Relaxed structures: CaGe2O5

In CaGe2O5, one Ca atom in 4 was replaced by Sr or Lu. All runs used one cell of 32 atoms, in which the atoms and the lattice relaxed.

CaGe2O5 (P-1), relaxed in PBE0:
{"group": "P-1", "cell": {"a": 5.441, "b": 5.525, "c": 6.899, "alpha": 105.01, "beta": 102.55, "gamma": 106.44}, "sites": [["Ca", "2i", 0.3352, 0.6796, 0.2358], ["Ge", "1a", 0, 0, 0], ["Ge", "1b", 0, 0, 0.5], ["Ge", "2i", 0.3121, 0.6817, 0.7444], ["O", "2i", 0.0678, 0.9321, 0.2472], ["O", "2i", 0.0844, 0.688, 0.8885], ["O", "2i", 0.2565, 0.358, 0.583], ["O", "2i", 0.2999, 0.8882, 0.5918], ["O", "2i", 0.3738, 0.2363, 0.0694]]}

Lu substituting for Ca in CaGe2O5 (P-1), 1 in 4, relaxed in r2SCAN:
32
Lattice="3.7491 5.3199 0.0112 2.9819 -3.0426 -6.319 -4.0383 2.3732 -6.4165" pbc="T T T"
Ge -1.047 -0.669 -12.721
O 2.887 3.729 -11.156
O 1.185 1.846 -10.169
Ge 2.035 3.487 -9.547
O -1.641 2.627 -9.121
O -0.973 -0.164 -9.004
O 3.686 2.587 -9
Ge -1.46 1.227 -8.057
Ge 3.927 1.169 -7.993
O 1.173 3.231 -7.947
Ca 0.902 -0.844 -7.76
Ca -0.692 4.538 -7.812
O 0.778 6.277 -7.173
O 2.447 0.851 -7.063
O -0.26 1.244 -6.738
O 5.064 1.184 -6.604
Ge 1.342 2.333 -6.371
O 2.98 3.428 -6.003
O -2.47 3.547 -6.026
O 0.284 3.755 -5.603
O 1.965 -1.546 -5.475
Ca 1.776 5.473 -4.962
Lu 3.4 0.149 -4.944
O 1.559 1.38 -4.799
Ge 4.161 3.442 -4.673
Ge -1.226 3.466 -4.737
O 4.343 1.94 -3.759
O -1.009 2.043 -3.73
O 3.643 4.796 -3.695
Ge 0.661 1.158 -3.165
O 1.459 2.821 -2.612
O -0.197 0.911 -1.544

Lu substituting for Ca in CaGe2O5 (P-1), 1 in 4, relaxed in PBEsol:
32
Lattice="3.7332 5.3179 0.0089 2.9776 -3.0446 -6.3197 -4.0421 2.3898 -6.429" pbc="T T T"
Ge -1.055 -0.654 -12.732
O 2.888 3.733 -11.17
O 1.15 1.858 -10.183
Ge 2.017 3.497 -9.559
O -1.646 2.647 -9.144
O -0.953 -0.153 -9.015
O 3.677 2.595 -9.018
Ge -1.467 1.241 -8.071
Ge 3.913 1.172 -8
O 1.14 3.244 -7.957
Ca 0.888 -0.844 -7.76
Ca -0.713 4.542 -7.814
O 0.743 6.276 -7.194
O 2.422 0.841 -7.074
O -0.283 1.248 -6.722
O 5.031 1.175 -6.58
Ge 1.331 2.339 -6.377
O -2.468 3.572 -6.062
O 2.974 3.44 -6.031
O 0.284 3.777 -5.608
O 1.974 -1.537 -5.471
Lu 3.402 0.156 -4.963
Ca 1.768 5.487 -4.98
O 1.567 1.378 -4.805
Ge 4.143 3.441 -4.676
Ge -1.237 3.474 -4.746
O 4.324 1.933 -3.752
O -1.022 2.048 -3.726
O 3.601 4.798 -3.698
Ge 0.657 1.16 -3.167
O 1.474 2.822 -2.615
O -0.223 0.917 -1.546

Lu substituting for Ca in CaGe2O5 (P-1), 1 in 4, relaxed in r2SCAN+SOC:
32
Lattice="3.7486 5.3193 0.0111 2.9817 -3.0423 -6.3189 -4.0379 2.3731 -6.4163" pbc="T T T"
Ge -1.046 -0.669 -12.721
O 2.886 3.729 -11.156
O 1.183 1.847 -10.171
Ge 2.034 3.487 -9.547
O -1.641 2.627 -9.121
O -0.973 -0.164 -9.004
O 3.685 2.586 -9
Ge -1.46 1.227 -8.057
Ge 3.927 1.168 -7.992
O 1.173 3.23 -7.947
Ca 0.902 -0.844 -7.76
Ca -0.692 4.538 -7.812
O 0.778 6.276 -7.173
O 2.447 0.85 -7.062
O -0.26 1.243 -6.738
O 5.064 1.184 -6.604
Ge 1.342 2.332 -6.37
O 2.98 3.427 -6.003
O -2.469 3.546 -6.027
O 0.284 3.754 -5.603
O 1.966 -1.546 -5.474
Ca 1.776 5.473 -4.961
Lu 3.399 0.149 -4.944
O 1.559 1.379 -4.799
Ge 4.16 3.442 -4.673
Ge -1.226 3.466 -4.737
O 4.342 1.94 -3.759
O -1.008 2.044 -3.73
O 3.643 4.796 -3.695
Ge 0.661 1.158 -3.165
O 1.459 2.821 -2.612
O -0.197 0.912 -1.544

Lu substituting for Ca in CaGe2O5 (P-1), 1 in 4, relaxed in HSE06:
32
Lattice="3.7775 5.3354 -0.0014 3.0024 -3.0351 -6.3362 -4.0233 2.3632 -6.4117" pbc="T T T"
Ge -1.016 -0.673 -12.731
O 2.938 3.752 -11.17
O 1.251 1.856 -10.202
Ge 2.083 3.495 -9.565
O -1.611 2.615 -9.118
O -0.97 -0.177 -8.988
O 3.725 2.597 -9.012
Ge -1.436 1.223 -8.049
Ge 3.968 1.183 -8.002
O 1.214 3.224 -7.971
Ca 0.945 -0.835 -7.79
Ca -0.633 4.554 -7.846
O 0.84 6.294 -7.167
O 2.496 0.866 -7.066
O -0.213 1.249 -6.764
O 5.132 1.213 -6.649
Ge 1.376 2.34 -6.386
O 2.995 3.435 -6.009
O -2.472 3.536 -6
O 0.298 3.755 -5.631
O 1.967 -1.549 -5.501
Ca 1.796 5.475 -4.953
Lu 3.408 0.149 -4.94
O 1.58 1.4 -4.806
Ge -1.201 3.467 -4.754
Ge 4.198 3.454 -4.706
O 4.384 1.957 -3.787
O -0.991 2.051 -3.746
O 3.697 4.816 -3.73
Ge 0.675 1.162 -3.171
O 1.464 2.823 -2.601
O -0.183 0.903 -1.549
